Relaxed structures: FeCoNi

Biaxial strain was applied to FeCoNi in the (001) plane. Positive strain is tensile. Indices refer to the conventional cell of the ordered crystal (Amm2). The atoms and the rest of the lattice relaxed, so that the only stress is the imposed one.

FeCoNi (Amm2), -3% biaxial strain in the (001) plane, spin-polarized, relaxed in PBEsol (VASP):
{"group": "Amm2", "cell": {"a": 3.922, "b": 2.377, "c": 13.264}, "sites": [["Co", "2a", 0, 0, 0.5511], ["Co", "2a", 0, 0, 0.8863], ["Fe", "2a", 0, 0, 0.2165], ["Fe", "2b", 0.5, 0, 0.7849], ["Ni", "2b", 0.5, 0, 0.1132], ["Ni", "2b", 0.5, 0, 0.448]]}

FeCoNi (Amm2), -1.5% biaxial strain in the (001) plane, spin-polarized, relaxed in PBEsol (VASP):
{"group": "Amm2", "cell": {"a": 3.983, "b": 2.414, "c": 13.076}, "sites": [["Co", "2a", 0, 0, 0.5522], ["Co", "2a", 0, 0, 0.887], ["Fe", "2a", 0, 0, 0.2177], ["Fe", "2b", 0.5, 0, 0.7836], ["Ni", "2b", 0.5, 0, 0.1125], ["Ni", "2b", 0.5, 0, 0.447]]}

FeCoNi (Amm2), +1.5% biaxial strain in the (001) plane, spin-polarized, relaxed in PBEsol (VASP):
{"group": "Amm2", "cell": {"a": 4.104, "b": 2.487, "c": 12.715}, "sites": [["Co", "2a", 0, 0, 0.5555], ["Co", "2a", 0, 0, 0.8897], ["Fe", "2a", 0, 0, 0.2225], ["Fe", "2b", 0.5, 0, 0.7786], ["Ni", "2b", 0.5, 0, 0.1099], ["Ni", "2b", 0.5, 0, 0.4437]]}

FeCoNi (Amm2), +3% biaxial strain in the (001) plane, spin-polarized, relaxed in PBEsol (VASP):
{"group": "Amm2", "cell": {"a": 4.165, "b": 2.524, "c": 12.553}, "sites": [["Co", "2a", 0, 0, 0.1088], ["Co", "2a", 0, 0, 0.4427], ["Fe", "2a", 0, 0, 0.7753], ["Fe", "2b", 0.5, 0, 0.2237], ["Ni", "2b", 0.5, 0, 0.5581], ["Ni", "2b", 0.5, 0, 0.8915]]}

FeCoNi (Amm2), +3% biaxial strain in the (001) plane, other dimensions held, spin-polarized, relaxed in PBEsol (VASP):
{"group": "Amm2", "cell": {"a": 4.165, "b": 2.524, "c": 12.878}, "sites": [["Co", "2a", 0, 0, 0.1103], ["Co", "2a", 0, 0, 0.4445], ["Fe", "2a", 0, 0, 0.7774], ["Fe", "2b", 0.5, 0, 0.2214], ["Ni", "2b", 0.5, 0, 0.5564], ["Ni", "2b", 0.5, 0, 0.8902]]}
